Relaxed structures from a DFT study of F on C's site in C (Fd-3m)

They can include metastable forms and reference structures, such as a clean host or a free molecule. Learned potentials proposed many of the starting structures, and made any amorphous part.

A periodic cell (C279F, charge +2, atomic moments summing to 0.6 μB), relaxed in r2SCAN:
280
Lattice="0 -7.1195 10.6792 -7.1195 -10.6792 0 10.6792 0 -7.1195" pbc="T T T"
C 9.336 -1.342 -6.679
C 4.888 -7.559 -5.792
C 6.675 -5.782 -5.786
C 8.455 -4.006 -5.785
C 8.449 -0.438 -5.791
C 2.941 -9.171 -5.613
C 2.217 -10.229 -4.887
C 4 -8.446 -4.887
C 5.784 -6.675 -4.896
C 7.565 -4.894 -4.893
C 5.785 -3.114 -4.894
C 9.345 -3.114 -4.895
C 7.566 -1.334 -4.895
C 3.122 -11.119 -3.999
C 4.89 -9.351 -4
C 1.311 -9.331 -3.98
C 6.672 -7.566 -4.008
C 3.102 -7.539 -3.981
C 4.894 -5.782 -4.005
C 6.675 -4.004 -4.004
C 4.895 -2.225 -4.004
C 8.457 -2.222 -4.007
C 6.673 -0.444 -4.005
C 2.226 -12.014 -3.115
C 0.439 -10.237 -3.108
C 4.005 -10.234 -3.109
C 5.783 -8.454 -3.116
C 2.22 -8.448 -3.103
C 0.446 -6.672 -3.113
C 4.008 -6.667 -3.107
C 7.563 -6.675 -3.117
C 2.227 -4.89 -3.113
C 5.785 -4.894 -3.115
C 4.005 -3.112 -3.113
C 7.566 -3.114 -3.116
C 5.786 -1.336 -3.115
C 3.116 -12.904 -2.223
C -2.222 -11.123 -2.225
C 1.336 -11.124 -2.222
C 4.897 -11.125 -2.222
C -0.447 -9.342 -2.221
C 3.114 -9.343 -2.22
C 1.332 -7.56 -2.217
C 4.894 -7.564 -2.223
C -0.442 -5.782 -2.225
C 3.114 -5.78 -2.221
C 6.675 -5.784 -2.227
C 1.335 -4.004 -2.224
C 4.895 -4.003 -2.225
C 8.454 -4.005 -2.226
C 3.113 -2.222 -2.222
C 6.676 -2.225 -2.225
C 2.224 -13.794 -1.335
C 0.446 -12.015 -1.335
C 4.004 -12.013 -1.335
C -1.332 -10.235 -1.334
C 2.225 -10.234 -1.333
C 5.784 -10.233 -1.336
C 0.445 -8.453 -1.331
C 4.004 -8.454 -1.334
C 7.563 -8.453 -1.34
C -3.102 -8.448 -1.341
C -1.331 -6.671 -1.336
C 2.226 -6.672 -1.331
C 5.785 -6.673 -1.336
C 0.447 -4.894 -1.334
C 4.006 -4.893 -1.334
C 7.565 -4.895 -1.336
C 2.225 -3.113 -1.334
C 5.786 -3.115 -1.335
C 4.005 -1.333 -1.334
C -3.98 -7.539 -0.459
C 3.116 -14.685 -0.447
C 1.335 -12.905 -0.444
C 4.898 -12.9 -0.449
C -3.999 -11.118 -0.438
C -0.442 -11.125 -0.444
C 3.116 -11.124 -0.443
C -2.219 -9.342 -0.446
C 1.336 -9.344 -0.443
C 4.894 -9.344 -0.446
C -0.444 -7.562 -0.444
C 3.115 -7.564 -0.443
C 6.672 -7.566 -0.449
C -2.22 -5.78 -0.447
C 1.336 -5.784 -0.444
C 4.895 -5.785 -0.444
C 8.455 -5.785 -0.447
C -0.445 -4.007 -0.446
C 3.116 -4.006 -0.444
C 6.677 -4.005 -0.445
C 1.33 -2.229 -0.438
C 4.897 -2.225 -0.444
C 0.448 -13.796 0.445
C 4.003 -13.788 0.438
C -1.332 -12.015 0.445
C 2.225 -12.014 0.444
C 5.786 -12.011 0.441
C -3.108 -10.234 0.444
C 0.446 -10.234 0.445
C 4.005 -10.233 0.445
C -1.332 -8.453 0.445
C 2.225 -8.454 0.446
C 5.782 -8.454 0.442
C -4.886 -8.445 0.439
C -3.107 -6.666 0.447
C 0.447 -6.674 0.445
C 4.005 -6.675 0.445
C 7.559 -6.672 0.439
C -1.332 -4.894 0.446
C 2.226 -4.896 0.446
C 5.787 -4.895 0.444
C 9.346 -4.896 0.446
C 0.446 -3.12 0.446
C 4.013 -3.122 0.444
C 2.246 -1.355 0.453
F -6.528 -10.377 0.592
C 1.338 -14.687 1.336
C -3.984 -12.923 1.342
C -0.441 -12.905 1.334
C 3.116 -12.902 1.335
C -2.22 -11.125 1.336
C 1.336 -11.125 1.335
C 4.894 -11.124 1.333
C -3.999 -9.351 1.329
C -0.443 -9.344 1.336
C 3.115 -9.344 1.334
C 6.667 -9.348 1.33
C -2.222 -7.564 1.334
C 1.336 -7.564 1.336
C 4.894 -7.565 1.334
C 8.432 -7.58 1.311
C -0.443 -5.786 1.335
C 3.116 -5.786 1.335
C 6.674 -5.786 1.335
C 10.241 -5.792 1.329
C 1.337 -4.009 1.337
C 4.9 -4.008 1.335
C -0.438 -2.23 1.33
C -5.665 -11.243 1.454
C 4.006 -15.572 2.223
C -1.33 -13.796 2.223
C 2.227 -13.796 2.225
C -6.667 -12.035 2.246
C -3.103 -12.019 2.229
C 0.447 -12.015 2.224
C 4.004 -12.012 2.224
C -4.873 -10.242 2.245
C -1.333 -10.234 2.224
C 2.225 -10.234 2.224
C 5.781 -10.236 2.224
C -3.116 -8.454 2.222
C 0.446 -8.454 2.225
C 4.005 -8.455 2.224
C 7.554 -8.46 2.219
C -1.334 -6.674 2.226
C 2.226 -6.675 2.225
C 5.784 -6.676 2.224
C 9.342 -6.676 2.223
C 0.446 -4.897 2.225
C 4.008 -4.897 2.224
C 7.567 -4.896 2.225
C 2.231 -3.125 2.23
C 1.33 -16.471 3.121
C -0.444 -14.685 3.115
C 3.122 -14.679 3.122
C -5.776 -12.924 3.134
C -2.218 -12.907 3.116
C 1.338 -12.903 3.115
C 4.896 -12.898 3.113
C -3.984 -11.131 3.133
C -0.442 -11.123 3.114
C 3.114 -11.122 3.115
C 6.671 -11.126 3.112
C 8.43 -9.367 3.101
C -2.223 -9.344 3.113
C 1.336 -9.344 3.114
C 4.893 -9.344 3.114
C -0.445 -7.564 3.114
C 3.116 -7.565 3.114
C 6.67 -7.566 3.113
C -2.226 -5.785 3.115
C 1.336 -5.786 3.115
C 4.896 -5.785 3.114
C -0.444 -4.007 3.114
C 3.119 -4.011 3.117
C -1.334 -15.575 4.003
C 2.224 -15.572 4.005
C -3.112 -13.796 4.004
C 0.441 -13.788 4.001
C 4.006 -13.789 4.004
C -4.889 -12.018 4.013
C -1.331 -12.014 4.003
C 2.226 -12.013 4.005
C 5.784 -12.012 4.005
C -3.106 -10.233 4.011
C 0.446 -10.233 4.004
C 4.005 -10.234 4.004
C 7.557 -10.24 4.007
C -1.335 -8.454 4.003
C 2.226 -8.454 4.004
C 5.783 -8.455 4.004
C 0.445 -6.675 4.004
C 4.005 -6.675 4.003
C 7.561 -6.675 4.004
C -1.336 -4.894 4.004
C 2.226 -4.898 4.005
C 0.445 -3.122 4.011
C -0.448 -16.462 4.895
C -2.223 -14.684 4.892
C 1.314 -14.661 4.91
C -4 -12.906 4.897
C -0.446 -12.9 4.896
C 3.115 -12.899 4.896
C -2.22 -11.125 4.896
C 1.336 -11.121 4.893
C 4.894 -11.122 4.895
C -4.005 -9.345 4.894
C -0.444 -9.343 4.891
C 3.115 -9.344 4.894
C 6.672 -9.343 4.894
C -2.226 -7.563 4.891
C 1.335 -7.565 4.893
C 4.893 -7.564 4.893
C -0.446 -5.785 4.892
C 3.117 -5.785 4.894
C 1.337 -4.008 4.897
C -3.111 -15.573 5.781
C 0.436 -15.569 5.79
C -4.892 -13.793 5.783
C -1.335 -13.793 5.783
C 2.221 -13.782 5.791
C -3.113 -12.013 5.785
C 0.446 -12.011 5.784
C 4.005 -12.012 5.786
C -1.333 -10.234 5.781
C 2.226 -10.233 5.785
C 0.445 -8.454 5.783
C 4.006 -8.455 5.784
C -1.335 -6.675 5.782
C 2.226 -6.675 5.782
C 5.785 -6.675 5.783
C 0.445 -4.896 5.783
C -2.22 -16.461 6.669
C -3.998 -14.679 6.667
C -0.449 -14.678 6.677
C -2.221 -12.901 6.671
C 1.333 -12.896 6.679
C -4.004 -11.122 6.672
C -0.446 -11.126 6.669
C 3.116 -11.12 6.675
C -2.229 -9.347 6.666
C 1.335 -9.342 6.673
C -0.446 -7.565 6.669
C 3.116 -7.563 6.671
C 1.337 -5.783 6.669
C -3.106 -17.356 7.556
C -4.887 -15.569 7.552
C -1.333 -15.572 7.564
C -3.11 -13.79 7.56
C -1.333 -12.015 7.563
C -3.116 -10.234 7.562
C 0.448 -10.24 7.557
C -1.339 -8.46 7.553
C 2.225 -8.452 7.566
C 0.446 -6.674 7.559
C -3.98 -16.45 8.429
C -5.767 -14.661 8.431
C -2.217 -14.678 8.45
C -4 -12.897 8.448
C -2.227 -11.128 8.449
C -0.457 -9.368 8.429
C 1.328 -7.557 8.449
C -4.886 -17.347 9.335
C -4.888 -13.782 9.338
C -3.114 -12.013 9.342
C -1.339 -10.244 9.338
C 0.44 -8.461 9.336
C -5.613 -16.291 10.061
C -0.619 -7.736 10.06

A periodic cell (C279F, charge +1), relaxed in r2SCAN:
280
Lattice="0 -7.1195 10.6792 -7.1195 -10.6792 0 10.6792 0 -7.1195" pbc="T T T"
C 9.338 -1.341 -6.677
C 4.891 -7.562 -5.793
C 6.675 -5.782 -5.785
C 8.454 -4.006 -5.784
C 8.45 -0.443 -5.787
C 2.95 -9.197 -5.623
C 2.219 -10.232 -4.889
C 3.996 -8.451 -4.887
C 5.783 -6.676 -4.896
C 7.565 -4.895 -4.893
C 5.784 -3.115 -4.893
C 9.346 -3.114 -4.894
C 7.566 -1.335 -4.895
C 3.118 -11.122 -4
C 1.313 -9.337 -3.981
C 4.889 -9.35 -4.004
C 6.672 -7.566 -4.008
C 3.108 -7.545 -3.984
C 4.894 -5.782 -4.004
C 6.675 -4.004 -4.004
C 4.894 -2.225 -4.003
C 8.456 -2.224 -4.005
C 6.674 -0.446 -4.003
C 2.226 -12.014 -3.115
C 0.439 -10.236 -3.105
C 4.005 -10.235 -3.113
C 2.221 -8.45 -3.104
C 5.783 -8.456 -3.118
C 0.445 -6.672 -3.111
C 4.005 -6.667 -3.107
C 7.563 -6.676 -3.117
C 2.226 -4.891 -3.112
C 5.785 -4.894 -3.114
C 4.005 -3.113 -3.112
C 7.566 -3.115 -3.115
C 5.785 -1.336 -3.113
C 3.116 -12.905 -2.223
C -2.222 -11.123 -2.224
C 1.335 -11.125 -2.221
C 4.894 -11.124 -2.223
C -0.446 -9.343 -2.22
C 3.114 -9.344 -2.221
C 1.333 -7.561 -2.218
C 4.894 -7.564 -2.224
C -0.444 -5.782 -2.223
C 3.114 -5.78 -2.22
C 6.674 -5.785 -2.226
C 1.336 -4.004 -2.223
C 4.895 -4.003 -2.224
C 8.455 -4.005 -2.225
C 3.113 -2.222 -2.222
C 6.676 -2.225 -2.224
C 2.225 -13.795 -1.335
C 0.446 -12.016 -1.333
C 4.006 -12.013 -1.336
C -1.333 -10.234 -1.333
C 2.225 -10.234 -1.333
C 5.784 -10.233 -1.336
C 0.445 -8.453 -1.331
C 4.004 -8.454 -1.334
C 7.563 -8.454 -1.338
C -3.099 -8.447 -1.341
C -1.33 -6.672 -1.335
C 2.225 -6.672 -1.33
C 5.784 -6.675 -1.337
C 0.447 -4.894 -1.333
C 4.006 -4.894 -1.333
C 7.565 -4.895 -1.336
C 2.225 -3.112 -1.331
C 5.786 -3.115 -1.334
C 4.004 -1.334 -1.332
C 4.896 -12.899 -0.45
C -3.98 -7.54 -0.452
C 3.117 -14.684 -0.446
C 1.336 -12.905 -0.444
C -4.002 -11.116 -0.44
C -0.444 -11.124 -0.443
C 3.115 -11.124 -0.445
C -2.219 -9.342 -0.445
C 1.335 -9.344 -0.443
C 4.893 -9.344 -0.446
C -0.443 -7.563 -0.443
C 3.115 -7.564 -0.443
C 6.67 -7.566 -0.45
C -2.22 -5.78 -0.445
C 1.336 -5.783 -0.442
C 4.895 -5.785 -0.444
C 8.455 -5.785 -0.447
C -0.445 -4.007 -0.444
C 3.116 -4.006 -0.443
C 6.677 -4.005 -0.444
C 1.33 -2.226 -0.438
C 4.898 -2.225 -0.443
F -6.496 -10.05 0.259
C 0.449 -13.796 0.446
C 4.007 -13.784 0.434
C -1.331 -12.016 0.446
C 2.226 -12.014 0.445
C 5.786 -12.011 0.442
C -3.11 -10.234 0.445
C 0.447 -10.235 0.446
C 4.004 -10.234 0.445
C -1.332 -8.453 0.446
C 2.225 -8.454 0.446
C 5.781 -8.455 0.443
C -4.866 -8.425 0.428
C -3.104 -6.665 0.444
C 0.447 -6.674 0.447
C 4.005 -6.675 0.446
C 7.556 -6.674 0.437
C -1.333 -4.894 0.445
C 2.227 -4.895 0.448
C 5.787 -4.896 0.445
C 9.346 -4.897 0.447
C 0.445 -3.117 0.447
C 4.013 -3.122 0.446
C 2.229 -1.342 0.456
C 1.338 -14.687 1.337
C -3.983 -12.926 1.342
C -0.441 -12.906 1.335
C 3.116 -12.902 1.334
C -2.219 -11.125 1.336
C 1.336 -11.124 1.335
C 4.894 -11.123 1.333
C -4.002 -9.348 1.326
C -0.443 -9.344 1.336
C 3.114 -9.344 1.335
C 6.668 -9.347 1.331
C -2.222 -7.564 1.335
C 1.336 -7.564 1.337
C 4.894 -7.565 1.335
C 8.433 -7.571 1.314
C -0.443 -5.785 1.336
C 3.116 -5.786 1.336
C 6.674 -5.786 1.334
C 10.243 -5.788 1.333
C 1.336 -4.008 1.337
C 4.9 -4.009 1.337
C -0.442 -2.229 1.333
C -5.637 -11.287 1.497
C 4.02 -15.545 2.195
C -1.33 -13.796 2.225
C 2.227 -13.796 2.226
C -6.67 -12.02 2.231
C -3.104 -12.018 2.229
C 0.447 -12.014 2.225
C 4.005 -12.013 2.224
C -4.891 -10.244 2.232
C -1.332 -10.235 2.226
C 2.226 -10.234 2.225
C 5.782 -10.236 2.224
C -3.116 -8.456 2.223
C 0.446 -8.455 2.225
C 4.005 -8.455 2.225
C 7.554 -8.459 2.22
C -1.334 -6.674 2.226
C 2.226 -6.676 2.226
C 5.785 -6.677 2.224
C 9.337 -6.684 2.221
C 0.446 -4.896 2.227
C 4.008 -4.899 2.226
C 7.568 -4.898 2.226
C 2.231 -3.126 2.23
C 1.333 -16.47 3.12
C -0.444 -14.685 3.115
C 3.123 -14.682 3.119
C -5.776 -12.926 3.137
C -2.219 -12.907 3.117
C 1.336 -12.903 3.115
C 4.895 -12.9 3.113
C -3.984 -11.131 3.136
C -0.443 -11.124 3.115
C 3.115 -11.124 3.115
C 6.671 -11.127 3.113
C 8.432 -9.366 3.108
C -2.223 -9.344 3.115
C 1.336 -9.344 3.115
C 4.893 -9.345 3.115
C -0.444 -7.565 3.115
C 3.115 -7.566 3.115
C 6.671 -7.566 3.114
C -2.225 -5.785 3.115
C 1.336 -5.786 3.116
C 4.896 -5.787 3.115
C -0.445 -4.007 3.116
C 3.119 -4.011 3.118
C -1.333 -15.575 4.004
C 2.218 -15.57 4.013
C -3.111 -13.797 4.006
C 0.438 -13.786 4.004
C 4.006 -13.79 4.004
C -4.89 -12.018 4.014
C -1.332 -12.014 4.005
C 2.225 -12.013 4.005
C 5.784 -12.014 4.004
C -3.107 -10.234 4.011
C 0.447 -10.233 4.004
C 4.005 -10.234 4.005
C 7.557 -10.242 4.006
C -1.334 -8.454 4.004
C 2.225 -8.455 4.005
C 5.784 -8.456 4.005
C 0.446 -6.676 4.005
C 4.006 -6.676 4.005
C 7.563 -6.676 4.006
C -1.335 -4.896 4.005
C 2.227 -4.899 4.006
C 0.445 -3.124 4.013
C -0.447 -16.464 4.895
C -2.222 -14.685 4.894
C 1.314 -14.664 4.902
C -4.001 -12.907 4.898
C -0.447 -12.901 4.896
C 3.115 -12.9 4.895
C -2.22 -11.126 4.898
C 1.335 -11.123 4.895
C 4.894 -11.124 4.895
C -4.005 -9.344 4.894
C -0.444 -9.344 4.893
C 3.115 -9.344 4.895
C 6.672 -9.346 4.896
C -2.226 -7.564 4.892
C 1.335 -7.565 4.895
C 4.895 -7.565 4.894
C -0.444 -5.786 4.895
C 3.117 -5.786 4.894
C 1.337 -4.009 4.898
C -3.111 -15.574 5.781
C 0.437 -15.57 5.79
C -4.891 -13.794 5.783
C -1.335 -13.793 5.785
C 2.222 -13.784 5.789
C -3.113 -12.014 5.786
C 0.445 -12.012 5.785
C 4.005 -12.012 5.786
C -1.334 -10.235 5.783
C 2.226 -10.234 5.785
C 0.446 -8.455 5.784
C 4.006 -8.455 5.785
C -1.335 -6.676 5.783
C 2.227 -6.675 5.783
C 5.786 -6.675 5.784
C 0.447 -4.896 5.784
C -2.219 -16.463 6.67
C -3.999 -14.681 6.669
C -0.448 -14.68 6.678
C -2.222 -12.903 6.673
C 1.333 -12.899 6.679
C -4.006 -11.124 6.672
C -0.445 -11.127 6.671
C 3.115 -11.121 6.677
C -2.228 -9.347 6.669
C 1.335 -9.344 6.674
C -0.445 -7.565 6.671
C 3.116 -7.564 6.673
C 1.337 -5.784 6.671
C -3.103 -17.353 7.555
C -4.886 -15.568 7.55
C -1.332 -15.572 7.565
C -3.11 -13.791 7.561
C -1.334 -12.015 7.564
C -3.117 -10.235 7.562
C 0.446 -10.241 7.559
C -1.338 -8.458 7.555
C 2.224 -8.453 7.567
C 0.447 -6.674 7.561
C -3.979 -16.457 8.43
C -5.777 -14.659 8.429
C -4.001 -12.898 8.45
C -0.451 -9.364 8.435
C -2.218 -14.679 8.452
C -2.227 -11.127 8.451
C 1.331 -7.556 8.453
C -4.865 -17.338 9.315
C -4.887 -13.78 9.337
C -3.114 -12.013 9.342
C -1.338 -10.244 9.34
C 0.436 -8.461 9.341
C -5.65 -16.326 10.096
C -0.609 -7.726 10.087

A periodic cell (C127F, atomic moments summing to 0.7 μB), relaxed in r2SCAN:
128
Lattice="7.1195 -7.1195 0 7.1195 0 7.1195 0 -7.1195 7.1195" pbc="T T T"
C 4.876 -3.983 1.337
C 3.133 -2.242 1.328
C 6.545 -5.651 1.465
C 1.501 -0.612 1.475
C 7.579 -8.465 2.227
C 3.992 -4.888 2.227
C 2.224 -3.118 2.222
C 5.75 -6.653 2.258
C 6.681 -7.557 3.11
C 4.875 -5.78 3.132
C 8.447 -5.79 3.11
C 3.111 -4.003 3.113
C 6.67 -3.986 3.132
C 1.332 -2.24 3.127
C 4.896 -2.22 3.113
C 3.13 -0.441 3.127
C 7.564 -10.235 4.001
C 5.786 -8.454 3.999
C 9.344 -8.454 4.006
C 4.003 -6.673 4.002
C 7.561 -6.674 4.004
C 2.223 -4.893 3.997
C 5.778 -4.89 4.013
C 4.002 -3.112 4.004
C 6.678 -9.345 4.891
C 4.897 -7.566 4.891
C 8.456 -7.564 4.893
C 3.132 -5.789 4.874
C 6.675 -5.784 4.896
C 10.236 -5.786 4.891
C 1.332 -3.99 4.877
C 4.895 -4.003 4.896
C 8.456 -4.008 4.89
C 3.114 -2.223 4.894
C 6.681 -2.242 4.875
C 4.883 -0.44 4.878
C 7.577 -12.009 5.771
C 5.786 -10.237 5.782
C 9.343 -10.229 5.781
C 4.004 -8.455 5.781
C 7.563 -8.453 5.781
C 11.12 -8.454 5.782
C 2.237 -6.671 5.768
C 5.784 -6.675 5.782
C 9.343 -6.674 5.782
C 4.008 -4.894 5.781
C 7.564 -4.894 5.783
C 5.783 -3.118 5.781
C 1.499 -5.642 6.505
C 6.54 -0.609 6.507
C 6.681 -11.126 6.679
C 4.898 -9.346 6.671
C 8.455 -9.342 6.672
C 3.117 -7.565 6.672
C 6.676 -7.565 6.671
C 10.234 -7.565 6.672
C 4.898 -5.785 6.671
C 8.456 -5.785 6.671
C 12.018 -5.79 6.681
C 3.13 -3.991 6.674
C 6.676 -4.006 6.671
C 10.237 -4.008 6.671
C 4.883 -2.238 6.676
C 8.455 -2.228 6.671
C 9.352 -12.012 7.548
C 12.902 -8.463 7.549
C 5.75 -11.979 7.58
C 4.003 -10.234 7.562
C 7.563 -10.232 7.562
C 11.123 -10.234 7.561
C 2.236 -8.468 7.564
C 5.783 -8.453 7.56
C 9.343 -8.453 7.562
C 4.004 -6.676 7.558
C 7.563 -6.674 7.561
C 11.121 -6.673 7.563
C 5.784 -4.895 7.561
C 9.342 -4.895 7.561
C 7.566 -3.116 7.56
F 7.316 -13.57 7.791
C 8.447 -11.127 8.446
C 10.236 -9.345 8.45
C 12.018 -7.555 8.447
C 3.114 -5.793 8.444
C 6.683 -2.223 8.445
C 6.675 -9.341 8.451
C 4.897 -7.564 8.451
C 8.455 -7.565 8.451
C 6.676 -5.785 8.451
C 10.232 -5.784 8.453
C 4.897 -4.006 8.451
C 8.456 -4.007 8.451
C 9.353 -13.808 9.345
C 11.12 -12.017 9.338
C 5.779 -10.222 9.346
C 9.342 -10.237 9.338
C 12.906 -10.233 9.338
C 4.008 -8.455 9.343
C 7.564 -8.454 9.341
C 11.126 -8.453 9.338
C 5.784 -6.674 9.34
C 9.342 -6.675 9.34
C 7.564 -4.896 9.341
C 7.545 -11.981 9.374
C 10.236 -11.126 10.229
C 8.457 -9.346 10.228
C 12.018 -9.344 10.228
C 6.677 -7.565 10.229
C 10.236 -7.565 10.229
C 4.896 -5.785 10.229
C 8.456 -5.786 10.229
C 6.677 -4.006 10.23
C 11.124 -13.794 11.121
C 9.342 -12.016 11.118
C 12.906 -12.017 11.122
C 7.563 -10.234 11.12
C 11.125 -10.235 11.12
C 5.784 -8.454 11.118
C 9.344 -8.455 11.119
C 7.565 -6.676 11.12
C 12.018 -11.128 12.011
C 10.236 -9.346 12.009
C 8.456 -7.564 12.008
C 6.683 -5.791 12.012
C 12.902 -13.807 12.891
C 11.127 -12.017 12.902
C 9.344 -10.236 12.9
C 7.563 -8.467 12.886

A periodic cell (C127F, charge +2, net moment 1 μB), relaxed in HSE06:
128
Lattice="7.1195 -7.1195 0 7.1195 0 7.1195 0 -7.1195 7.1195" pbc="T T T"
C 4.876 -3.986 1.345
C 3.129 -2.238 1.339
C 1.449 -0.55 1.44
C 6.5 -5.609 1.507
C 7.567 -8.468 2.238
C 5.773 -6.67 2.232
C 3.994 -4.89 2.226
C 2.224 -3.119 2.224
C 6.68 -7.558 3.117
C 4.874 -5.772 3.132
C 8.45 -5.79 3.118
C 3.113 -4 3.111
C 6.66 -3.985 3.131
C 1.341 -2.237 3.127
C 4.891 -2.222 3.112
C 3.129 -0.45 3.128
C 7.558 -10.236 4.005
C 5.782 -8.453 4.003
C 9.343 -8.454 4.008
C 4.001 -6.678 4.004
C 7.562 -6.673 4.008
C 2.226 -4.891 3.994
C 5.779 -4.891 4.01
C 4.002 -3.113 4.003
C 6.676 -9.343 4.894
C 4.895 -7.562 4.894
C 8.454 -7.563 4.896
C 3.132 -5.77 4.874
C 6.674 -5.783 4.896
C 10.232 -5.785 4.894
C 1.35 -3.989 4.879
C 4.894 -4.003 4.892
C 8.452 -4.004 4.894
C 3.112 -2.222 4.89
C 6.66 -2.241 4.874
C 4.876 -0.456 4.876
C 7.557 -12.016 5.786
C 5.782 -10.233 5.783
C 9.346 -10.224 5.78
C 4.004 -8.454 5.782
C 7.562 -8.452 5.784
C 11.113 -8.456 5.779
C 2.233 -6.673 5.773
C 5.784 -6.674 5.784
C 9.341 -6.673 5.784
C 4.012 -4.89 5.78
C 7.562 -4.894 5.784
C 5.779 -3.121 5.78
C 1.507 -5.615 6.505
C 6.5 -0.617 6.499
C 6.678 -11.119 6.681
C 4.895 -9.343 6.675
C 8.454 -9.339 6.672
C 3.122 -7.56 6.68
C 6.675 -7.562 6.674
C 10.23 -7.564 6.672
C 4.899 -5.783 6.673
C 8.453 -5.784 6.673
C 12.008 -5.79 6.679
C 3.132 -3.985 6.659
C 6.674 -4.006 6.673
C 10.232 -4.005 6.675
C 4.873 -2.242 6.661
C 8.45 -2.228 6.68
C 5.777 -12.01 7.564
C 9.352 -12.003 7.563
C 4.003 -10.234 7.56
C 7.562 -10.228 7.563
C 11.12 -10.234 7.567
C 2.244 -8.473 7.569
C 5.784 -8.452 7.562
C 9.341 -8.452 7.563
C 12.892 -8.462 7.559
C 4.01 -6.674 7.563
C 7.562 -6.673 7.563
C 11.117 -6.674 7.563
C 5.784 -4.894 7.563
C 9.341 -4.895 7.562
C 7.562 -3.118 7.563
F 7.747 -13.921 7.691
C 8.446 -11.118 8.447
C 12.009 -7.557 8.446
C 3.122 -5.791 8.449
C 6.68 -2.227 8.447
C 6.673 -9.34 8.453
C 10.232 -9.342 8.452
C 4.898 -7.564 8.453
C 8.453 -7.563 8.452
C 6.675 -5.784 8.452
C 10.23 -5.783 8.453
C 4.895 -4.004 8.452
C 8.454 -4.006 8.453
C 11.123 -12.012 9.344
C 5.778 -10.225 9.345
C 9.342 -10.233 9.343
C 12.902 -10.232 9.342
C 4.008 -8.455 9.344
C 7.562 -8.452 9.341
C 11.122 -8.453 9.343
C 5.784 -6.673 9.342
C 9.341 -6.673 9.341
C 7.562 -4.894 9.342
C 9.364 -13.799 9.363
C 7.56 -12.004 9.351
C 10.233 -11.124 10.233
C 8.452 -9.342 10.231
C 12.015 -9.342 10.232
C 6.673 -7.564 10.229
C 10.232 -7.562 10.231
C 4.895 -5.785 10.232
C 8.454 -5.783 10.229
C 6.675 -4.005 10.232
C 11.122 -13.79 11.124
C 9.341 -12.012 11.123
C 12.902 -12.013 11.123
C 7.566 -10.233 11.122
C 11.123 -10.233 11.123
C 5.778 -8.456 11.115
C 9.342 -8.454 11.123
C 7.562 -6.673 11.118
C 12.015 -11.125 12.015
C 10.232 -9.343 12.014
C 8.446 -7.557 12.007
C 6.678 -5.792 12.008
C 12.897 -13.794 12.9
C 11.121 -12.014 12.903
C 9.341 -10.234 12.902
C 7.559 -8.462 12.894

A periodic cell (C127F, charge +1), relaxed in HSE06:
128
Lattice="7.1195 -7.1195 0 7.1195 0 7.1195 0 -7.1195 7.1195" pbc="T T T"
C 4.877 -3.988 1.335
C 3.134 -2.243 1.339
C 6.511 -5.62 1.477
C 1.464 -0.565 1.455
C 5.775 -6.664 2.224
C 3.996 -4.892 2.224
C 2.226 -3.123 2.227
C 7.575 -8.479 2.25
C 6.68 -7.558 3.113
C 4.878 -5.779 3.127
C 8.449 -5.792 3.113
C 3.114 -4.005 3.114
C 6.666 -3.988 3.126
C 1.34 -2.241 3.131
C 4.896 -2.223 3.113
C 3.134 -0.45 3.132
C 7.559 -10.234 4.004
C 5.781 -8.452 4
C 9.346 -8.456 4.013
C 4.001 -6.676 4.002
C 7.562 -6.674 4.005
C 2.223 -4.893 3.997
C 5.781 -4.893 4.008
C 4.004 -3.115 4.004
C 6.673 -9.342 4.892
C 4.894 -7.562 4.892
C 8.453 -7.564 4.896
C 3.129 -5.777 4.877
C 6.674 -5.784 4.895
C 10.231 -5.782 4.892
C 1.339 -3.988 4.878
C 4.896 -4.004 4.893
C 8.453 -4.004 4.893
C 3.115 -2.224 4.894
C 6.666 -2.237 4.878
C 4.876 -0.446 4.876
C 7.559 -12.008 5.777
C 5.78 -10.232 5.782
C 9.343 -10.226 5.782
C 4 -8.451 5.781
C 7.56 -8.453 5.783
C 11.115 -8.453 5.781
C 2.227 -6.665 5.775
C 5.782 -6.674 5.782
C 9.341 -6.672 5.783
C 4.009 -4.892 5.782
C 7.562 -4.894 5.782
C 5.781 -3.119 5.783
C 1.482 -5.622 6.512
C 6.51 -0.589 6.509
C 6.674 -11.118 6.675
C 4.892 -9.341 6.672
C 8.452 -9.34 6.673
C 3.117 -7.559 6.681
C 6.674 -7.562 6.672
C 10.229 -7.562 6.673
C 4.897 -5.783 6.672
C 8.453 -5.783 6.673
C 12.007 -5.784 6.674
C 3.129 -3.987 6.666
C 6.675 -4.006 6.673
C 10.231 -4.002 6.672
C 4.877 -2.237 6.668
C 8.45 -2.224 6.682
C 5.773 -12.004 7.563
C 9.345 -12.005 7.555
C 4.003 -10.234 7.561
C 7.559 -10.23 7.561
C 11.121 -10.232 7.565
C 2.255 -8.484 7.579
C 5.782 -8.453 7.561
C 9.34 -8.451 7.563
C 12.894 -8.455 7.554
C 4.007 -6.673 7.563
C 7.561 -6.672 7.562
C 11.118 -6.671 7.561
C 5.782 -4.893 7.562
C 9.34 -4.893 7.562
C 7.562 -3.116 7.563
F 7.797 -13.988 7.757
C 8.447 -11.12 8.446
C 12.01 -7.557 8.446
C 3.116 -5.791 8.449
C 6.681 -2.223 8.448
C 6.674 -9.339 8.452
C 10.231 -9.342 8.451
C 4.898 -7.564 8.453
C 8.452 -7.562 8.452
C 6.673 -5.782 8.451
C 10.23 -5.783 8.451
C 4.894 -4.003 8.452
C 8.454 -4.006 8.453
C 7.555 -12.008 9.341
C 11.119 -12.012 9.341
C 5.78 -10.227 9.342
C 9.339 -10.233 9.341
C 12.901 -10.23 9.34
C 4.013 -8.457 9.346
C 7.562 -8.451 9.342
C 11.121 -8.451 9.34
C 5.782 -6.671 9.341
C 9.34 -6.673 9.341
C 7.56 -4.893 9.342
C 9.374 -13.808 9.374
C 10.231 -11.122 10.23
C 8.452 -9.341 10.231
C 12.012 -9.34 10.23
C 6.673 -7.562 10.229
C 10.231 -7.562 10.231
C 4.893 -5.783 10.231
C 8.452 -5.783 10.229
C 6.673 -4.002 10.231
C 11.122 -13.79 11.123
C 9.34 -12.012 11.119
C 12.899 -12.011 11.121
C 7.565 -10.232 11.121
C 11.12 -10.231 11.121
C 5.781 -8.453 11.117
C 9.339 -8.451 11.123
C 7.56 -6.672 11.119
C 12.012 -11.122 12.011
C 10.231 -9.341 12.012
C 8.447 -7.556 12.01
C 6.674 -5.786 12.007
C 12.892 -13.794 12.894
C 11.12 -12.01 12.9
C 9.339 -10.23 12.902
C 7.555 -8.452 12.898
